Crystal record: BaSmNi2O5 (P4/mmm)

The starting structure is that of BaNdFe2O5 (Pmc21), with Nd replaced by Sm, and Fe replaced by Ni.

Method
VASP relaxed the atoms and the lattice in PBE+U, with PBE PAW potentials (O, Ni_pv, Ba_sv_GW, Sm_3), a 520 eV cutoff, Gaussian smearing of 0.05 eV, U = 6.2 eV on Ni d and 6×3×3 k-points along the computed cell's own vectors. r2SCAN was run once at that geometry, with no U, from the same starting spins. The spins are collinear and spin–orbit coupling is left out, so no moment has an orbital part. An atom's moment is the part within a sphere round it, so the atoms' moments needn't add up to the cell's. In a test, such moments on V to Ni lay typically 0.2 to 0.4 μB from measured ordered moments. In a test, a search of spin orders like the one below ended with antiparallel spins for three in four known antiferromagnets, and with parallel ones for seven in eight ferromagnets.

Computing times, on virtual CPUs of a shared Intel Xeon server
Method | k-points | Work | Runs | Total CPU time
PBE+U (VASP) | 6×3×3 | 1 cell of 18 atoms, relaxed | 10 | 5 h
r2SCAN (VASP) | 6×3×3 | 1 cell of 18 atoms, fixed geometry | 1 | 63 min
A total includes any relaxation, mostly from another method's geometry, and further runs for band edges, spin states, other properties or references, whose cells and meshes can differ.

The 4f electrons of Sm are frozen in the core, as in Sm³⁺, so no computed moment includes theirs. By Hund's rules the free ion has 0.71 μB, from spin and orbit together, and a crystal's field can lower that. In a metal, r2SCAN tends to overstate moments. The PBE+U formation energy is against the pure elements, each relaxed by the same method but with no U on Ni. It includes the fitted corrections of Wang et al. (2021) that the Materials Project uses: −0.687 eV for each O and −2.541 eV for each Ni. In a test on known compounds, such values lay typically 0.05 eV per atom from measured enthalpies, and over 0.18 in one case of ten. It doesn't show whether the crystal is stable against other compounds.

Structure
The crystal is tetragonal, P4/mmm (No. 123), with a = 3.929 Å, c = 7.681 Å. These and the sites are of the conventional cell, and the computed one has 18 atoms.

Element | Site | Position | Spin moment in PBE+U, without the 4f electrons of Sm (μB) | Spin moment in r2SCAN, without the 4f electrons of Sm (μB)
O | 4i | 0, 1/2, 0.3091 | −0.07 | −0.02
O | 1a | 0, 0, 0 | −0.03 | −0.02
Ni | 2g | 0, 0, 0.2562 | 1.63 | 0.65
Ba | 1c | 1/2, 1/2, 0 | 0.00 | 0.00
Sm | 1d | 1/2, 1/2, 1/2 | 0.02 | 0.00

Results
Property | Method and value
Net spin moment of the 18-atom cell, without the 4f electrons of Sm | PBE+U gives 6.00 μB, r2SCAN gives 2.39 μB
Formation energy | PBE+U gives −2.302 eV/atom
Volume | PBE+U gives 13.17 Å³ per atom

In PBE+U the state given has parallel spins, and no gap or one of under 0.1 eV. Its spins started with sizes of 1 μB on Ni. The crystal was first relaxed from a start with parallel spins, and two other patterns of signs were then tried at that geometry. The first state is the one given. The nearest other had antiparallel spins that cancel, and lay 35 meV per atom of Ni above it. An order that wasn't tried may lie lower. The relaxation kept the symmetry of the atoms and their starting spins. Any distortions of under 0.02 Å were then averaged out. The crystal started in the space group Pmc21 and ended in P4/mmm. r2SCAN reached another spin state than PBE+U did.